Relaxed structures: WMo3N4

The amount of O in WMo3N4 was varied, by putting it in place of one N atom (site 8 of 8) in cells of 48 and 16 atoms. In each cell the atoms and the lattice relaxed.

WMo3N4 (P3m1), relaxed in LDA:
{"group": "P3m1", "cell": {"a": 2.818, "c": 22.549}, "sites": [["Mo", "1a", 0, 0, 0.251], ["Mo", "1a", 0, 0, 0.3749], ["Mo", "1a", 0, 0, 0.6268], ["Mo", "1a", 0, 0, 0.7508], ["Mo", "1a", 0, 0, 0.8753], ["Mo", "1a", 0, 0, 0.9997], ["N", "1b", "1/3", "2/3", 0.1898], ["N", "1b", "1/3", "2/3", 0.3117], ["N", "1b", "1/3", "2/3", 0.6902], ["N", "1b", "1/3", "2/3", 0.811], ["N", "1c", "2/3", "1/3", 0.0611], ["N", "1c", "2/3", "1/3", 0.4414], ["N", "1c", "2/3", "1/3", 0.5604], ["N", "1c", "2/3", "1/3", 0.9395], ["W", "1a", 0, 0, 0.1254], ["W", "1a", 0, 0, 0.5009]]}

O substituting for N (site 8 of 8) in WMo3N4 (P3m1), 4.17% O, relaxed in LDA:
{"group": "P31m", "cell": {"a": 4.882, "c": 22.593}, "sites": [["Mo", "3c", 0, 0.6573, 0.2525], ["Mo", "3c", 0, 0.6663, 0.9989], ["Mo", "3c", 0, 0.6664, 0.8748], ["Mo", "3c", 0, 0.6668, 0.6269], ["Mo", "3c", 0, 0.6668, 0.7507], ["Mo", "3c", 0, 0.6677, 0.3758], ["N", "1a", 0, 0, 0.3111], ["N", "1a", 0, 0, 0.6902], ["N", "1a", 0, 0, 0.8106], ["N", "2b", "1/3", "2/3", 0.1901], ["N", "2b", "1/3", "2/3", 0.3133], ["N", "2b", "1/3", "2/3", 0.6901], ["N", "2b", "1/3", "2/3", 0.8107], ["N", "3c", 0, 0.3334, 0.5607], ["N", "3c", 0, 0.3334, 0.9388], ["N", "3c", 0, 0.3338, 0.4418], ["N", "3c", 0, 0.3346, 0.061], ["O", "1a", 0, 0, 0.1886], ["W", "3c", 0, 0.6578, 0.1237], ["W", "3c", 0, 0.6668, 0.5013]]}

O substituting for N (site 8 of 8) in WMo3N4 (P3m1), 12.5% O, relaxed in LDA:
16
Lattice="2.805 0 0 -1.4025 2.4292 0 0 0 23.0577" pbc="T T T"
N 1.403 0.81 1.266
W 0 0 2.701
O 0 1.619 4.115
Mo 0 0 6.033
N 0 1.619 7.368
Mo 0 0 8.809
N 1.403 0.81 10.293
W 0 0 11.646
N 1.403 0.81 12.993
Mo 0 0 14.496
N 0 1.619 15.928
Mo 0 0 17.301
N 0 1.619 18.661
Mo 0 0 20.118
N 1.403 0.81 21.563
Mo 0 0 22.931
